Computed properties of FeCoSe3 (Cmc21)

The starting structure is a calculated one from the Alexandria database (agm005885718).

PBEsol: plane-wave DFT (GPAW), gave the structure
SevenNet-l3i5: machine-learned potential, relaxed for itself
r2SCAN: meta-GGA DFT (VASP), at the PBEsol geometry
MS-B86bl: meta-GGA DFT (VASP), at the PBEsol geometry

Computing times, on virtual CPUs of a shared Intel Xeon server
Method | k-points | One run
PBEsol (GPAW) | 9×6×9 | 2.6 min on 8 CPUs
r2SCAN (VASP) | 9×6×9 | not given
MS-B86bl (VASP) | 9×6×9 | not given
HSE06 (VASP) | 5×4×5 | not given
SevenNet-l3i5 | n/a | under 1 s on 1 CPU
PBEsol+DMFT (w2dynamics) | 10×8×10 | not given
One run is the wall time to compute the 10-atom cell from scratch, at fixed geometry with those k-points, plus any analysis of its bands, orbitals and charges, which differs between methods. DMFT's k-points and times are for primitive cells, which can have fewer atoms, and one run covers its bands and all the iterations of its loop.

The properties listed below are for a state with no moment on Co or Fe. MS-B86bl is a meta-GGA “made simple”, meant for molecules on metals. The density of states is a broadened average over interpolated bands, and can be 20% or more from the value at the Fermi level itself.

Property | Method and value
Formation energy (eV/atom) | PBEsol gives −0.371, SevenNet-l3i5 gives −0.305
Volume per atom (Å³) | PBEsol gives 15.35, SevenNet-l3i5 gives 16.04
Bulk modulus (GPa) | SevenNet-l3i5 gives 122
Density of states at E_F (states/eV per atom) | PBEsol gives 0.49, r2SCAN gives 0.36, MS-B86bl gives 0.34

It has no band gap in PBEsol, and the states at the Fermi level are mainly Co d and Fe d. Dynamical mean-field theory (PBEsol+DMFT in w2dynamics; U = 7.3 eV and J = 0.88 eV on Co d; U = 6.6 eV and J = 0.82 eV on Fe d; a static U of 3 eV on Se p) describes the paramagnet at 600 K. Such results depend on U and J, and some true Mott insulators stay metals. The paramagnet is a Fermi liquid. It has a mass enhancement of 1.5 and no large unscreened d moment.

At 0 K, SevenNet-l3i5 finds no imaginary vibration in a supercell of 80 atoms.

The crystal is orthorhombic (Cmc21). Its primitive cell in fractional coordinates:
a, b, c = 3.466, 4.842, 9.313 Å; α, β, γ = 90°, 79.28°, 90°
Fe 0.3272 0.5039 0.3457
Fe 0.6728 0.0039 0.6543
Co 0.0202 0.4991 0.9597
Co 0.9798 0.9991 0.0403
Se 0.1287 0.7247 0.7426
Se 0.8713 0.2247 0.2574
Se 0.2135 0.2891 0.5731
Se 0.7865 0.7891 0.4269
Se 0.4446 0.7016 0.1107
Se 0.5554 0.2016 0.8893